Crystal record: KNa2LiI4 (P2/m)

This crystal was derived from Na3LiCl4 (Cmmm; itself made from NaCl by substitution) by replacing 33.3% of the Na by K in an ordered pattern, then replacing Cl by I.

We optimised the atoms and lattice with plane-wave LDA in VASP, keeping the symmetry. We then ran the hybrid HSE06@PBE (GPAW) on the result. For comparison we relaxed it with the machine-learned potential PET-MAD-S 1.6.

Computing times, on virtual CPUs of a shared server
Method | k-points | One run
LDA (VASP) | 4×4×7 | not given
r2SCAN (GPAW) | 4×4×7 | 1.8 min on 8 CPUs
HSE06@PBE (GPAW) | 2×2×4 | 2.2 min on 2 CPUs
PET-MAD-S 1.6 | n/a | under 1 s on 1 CPU
One run is the wall time to compute the 8-atom cell from scratch, at fixed geometry with those k-points, plus any analysis of its bands, orbitals and charges, which differs between methods.

A machine-learned potential finds that this structure, once disturbed, distorts and gains at least 11 meV per atom. Spin-orbit coupling is left out of the properties listed below, though the crystal holds I. The formation energy's elemental references include the I2 molecule.

The crystal is monoclinic (P2/m). Its primitive cell in JSON:
{"lattice_angstrom": [[4.5574, -6.3726, 0.0], [4.444, 6.2922, 0.0], [0.0, 0.0, 4.457]], "species": ["Li", "K", "Na", "Na", "I", "I", "I", "I"], "fractional": [[0.5, 0.5, 0.5], [0.0, 0.5, 0.0], [0.0, 0.0, 0.5], [0.5, 0.0, 0.0], [0.73, 0.7459, 0.0], [0.2752, 0.7576, 0.5], [0.7248, 0.2424, 0.5], [0.27, 0.2541, 0.0]]}

At 0 K, PET-MAD-S 1.6 finds it unstable, with imaginary vibration at the zone centre (down to 81i cm⁻¹).

Property | Method and value
Band gap (eV) | LDA gives 3.55, HSE06@PBE gives 4.70
Formation energy (eV/atom) | LDA gives −1.547, PET-MAD-S 1.6 gives −1.604
Volume per atom (Å³) | LDA gives 31.75, PET-MAD-S 1.6 gives 34.40
Bulk modulus (GPa) | PET-MAD-S 1.6 gives 17

In LDA the gap is direct; the valence edge is mainly I p; the conduction edge is mainly I s and Na s.